Relaxed structures: NbB

Shear strain was applied to NbB between [010] and [001]. The strain is the decrease of the right angle between them, in hundredths of a radian. Only the atoms relaxed in the strained cells.

NbB (Cmcm), +1.12% shear strain between [010] and [001], relaxed in PBEsol:
{"group": "C2/m", "cell": {"a": 8.69, "b": 3.277, "c": 3.152, "beta": 90.64}, "sites": [["B", "4i", 0.0587, 0.5, 0.2498], ["Nb", "4i", 0.1454, 0, 0.7506]]}

NbB (Cmcm), +1.12% shear strain between [010] and [001], relaxed in r2SCAN:
{"group": "C2/m", "cell": {"a": 8.746, "b": 3.298, "c": 3.167, "beta": 90.64}, "sites": [["B", "4i", 0.0583, 0.5, 0.2497], ["Nb", "4i", 0.1452, 0, 0.7506]]}

NbB (Cmcm), +2.25% shear strain between [010] and [001], relaxed in PBEsol:
{"group": "C2/m", "cell": {"a": 8.691, "b": 3.277, "c": 3.153, "beta": 91.29}, "sites": [["B", "4i", 0.0587, 0.5, 0.2495], ["Nb", "4i", 0.1454, 0, 0.7512]]}

NbB (Cmcm), +2.25% shear strain between [010] and [001], relaxed in r2SCAN:
{"group": "C2/m", "cell": {"a": 8.746, "b": 3.298, "c": 3.167, "beta": 91.29}, "sites": [["B", "4i", 0.0584, 0.5, 0.2494], ["Nb", "4i", 0.1452, 0, 0.7512]]}

NbB (Cmcm), +3.38% shear strain between [010] and [001], relaxed in PBEsol:
{"group": "C2/m", "cell": {"a": 8.692, "b": 3.277, "c": 3.153, "beta": 91.94}, "sites": [["B", "4i", 0.0588, 0.5, 0.2493], ["Nb", "4i", 0.1454, 0, 0.7518]]}

NbB (Cmcm), +3.38% shear strain between [010] and [001], relaxed in r2SCAN:
{"group": "C2/m", "cell": {"a": 8.747, "b": 3.298, "c": 3.168, "beta": 91.94}, "sites": [["B", "4i", 0.0585, 0.5, 0.249], ["Nb", "4i", 0.1452, 0, 0.7518]]}
